Sn3Ge8Pb (P3m1)

This crystal was modelled from Sn3Ge8Si (P3m1; itself made from Ge by substitution) by replacing Si by Pb.

How was it computed?
The geometry is from r2SCAN (our DFT code, 500 eV cutoff) under symmetry constraints. Values from PBEsol (our DFT code) and the machine-learned potential MACE-MPA-0 follow a separate relaxation.

Computing times, on virtual CPUs of a shared AMD EPYC server
Method | k-points | One run
r2SCAN (our DFT code) | 8×8×2 | 2 min on 1 CPU
PBEsol (our DFT code) | 8×8×2 | 70 s on 1 CPU
TASK (VASP) | 8×8×2 | not given
HISS (our DFT code) | 8×8×2 | 1.9 min on 8 CPUs
MACE-MPA-0 | n/a | under 1 s on 1 CPU
One run is the wall time to compute the 12-atom cell from scratch, at fixed geometry with those k-points, plus any analysis of its bands, orbitals and charges, which differs between methods.

What does the calculation predict?
Property | Method and value
Formation energy (eV/atom) | r2SCAN gives 0.114, PBEsol gives 0.116, MACE-MPA-0 gives 0.081
Volume per atom (Å³) | r2SCAN gives 27.27, PBEsol gives 27.08, MACE-MPA-0 gives 27.60
Bulk modulus (GPa) | PBEsol gives 54, MACE-MPA-0 gives 54
Shear modulus (GPa) | PBEsol gives 29, MACE-MPA-0 gives 25
Debye temperature from elasticity (K) | PBEsol gives 248, MACE-MPA-0 gives 229

It has no band gap in r2SCAN. mBJ in the program VASP has no result, as it failed a test of convergence.

What is known of its stability?
At 0 K, r2SCAN finds no imaginary vibration at the zone centre. In r2SCAN it is unstable against its elements.

Where are the atoms?
data_Sn3Ge8Pb
_symmetry_space_group_name_H-M 'P3m1'
_symmetry_Int_Tables_number 156
_cell_length_a 4.238
_cell_length_b 4.238
_cell_length_c 21.034
_cell_angle_alpha 90
_cell_angle_beta 90
_cell_angle_gamma 120
loop_
_atom_site_label
_atom_site_fract_x
_atom_site_fract_y
_atom_site_fract_z
Pb1 0.3333 0.6667 0.022
Ge1 0.3333 0.6667 0.1515
Ge2 0 0 0.3228
Ge3 0.3333 0.6667 0.3587
Ge4 0.3333 0.6667 0.4766
Ge5 0 0 0.6479
Ge6 0.3333 0.6667 0.6838
Ge7 0.3333 0.6667 0.8018
Ge8 0 0 0.9721
Sn1 0 0 0.1957
Sn2 0 0 0.5209
Sn3 0 0 0.8462